Sr4In6O12S (I-43m)

This crystal was built from Sr4Al6O12S (I-43m) by replacing Al by In.

We optimised the atoms and lattice with plane-wave r2SCAN in VASP, keeping the symmetry. We then ran the hybrid HSE06 (VASP) on the result. For comparison we relaxed it with PBEsol (VASP) and the machine-learned potential SevenNet-l3i5.

Computing times, on virtual CPUs of a shared Intel Xeon server
Method | k-points | One run
r2SCAN (VASP) | 3×3×3 | 4.4 min on 4 CPUs
PBEsol (VASP) | 3×3×3 | 6.6 min on 1 CPU
mBJ (VASP) | 3×3×3 | 7.2 min on 4 CPUs
SCAN+rVV10 (VASP) | 3×3×3 | 5.9 min on 8 CPUs
DD-RSH-CAM (VASP) | 2×2×2 | 8.5 min on 16 CPUs
HSE06 (VASP) | 2×2×2 | 7.3 min on 16 CPUs
SevenNet-l3i5 | n/a | under 1 s on 1 CPU
One run is the wall time to compute the 23-atom cell from scratch, at fixed geometry with those k-points, plus any analysis of its bands, orbitals and charges, which differs between methods. One run of DD-RSH-CAM (VASP) leaves out the run for its permittivity.

The formation energy's elemental references include the S8 molecule.

data_Sr4In6O12S
_symmetry_space_group_name_H-M 'I-43m'
_symmetry_Int_Tables_number 217
_cell_length_a 10.102
_cell_length_b 10.102
_cell_length_c 10.102
_cell_angle_alpha 90
_cell_angle_beta 90
_cell_angle_gamma 90
loop_
_atom_site_label
_atom_site_fract_x
_atom_site_fract_y
_atom_site_fract_z
O1 0.0971 0.3572 0.3572
In1 0 0.25 0.5
S1 0 0 0
Sr1 0.3322 0.3322 0.3322

Sr has 3 O at 2.40 and 1 S at 2.94 Å; In has 4 O at 2.05 Å.

Property | r2SCAN | HSE06 | PBEsol | SevenNet-l3i5
Band gap (eV) | 1.97 | 2.73 | 1.51 | n/a
Formation energy (eV/atom) | −2.065 | n/a | −1.881 | −1.855
Volume per atom (Å³) | 22.41 | n/a | 22.15 | 23.17
Mean static permittivity | n/a | n/a | 8.2 | n/a
Bulk modulus (GPa) | 66 | n/a | 66 | 55
Harmonic-mean electron mass (m_e) | 0.444 | n/a | 0.441 | n/a

In r2SCAN the gap is nearly direct; the valence edge is mainly S p; the conduction edge is mainly In s, O p and O s. The hybrid DD-RSH-CAM in the program VASP disagrees on the band gap, giving 4.03 eV. mBJ in the program VASP disagrees on the band gap, giving 3.67 eV.

At 0 K, PBEsol finds no imaginary vibration at the zone centre.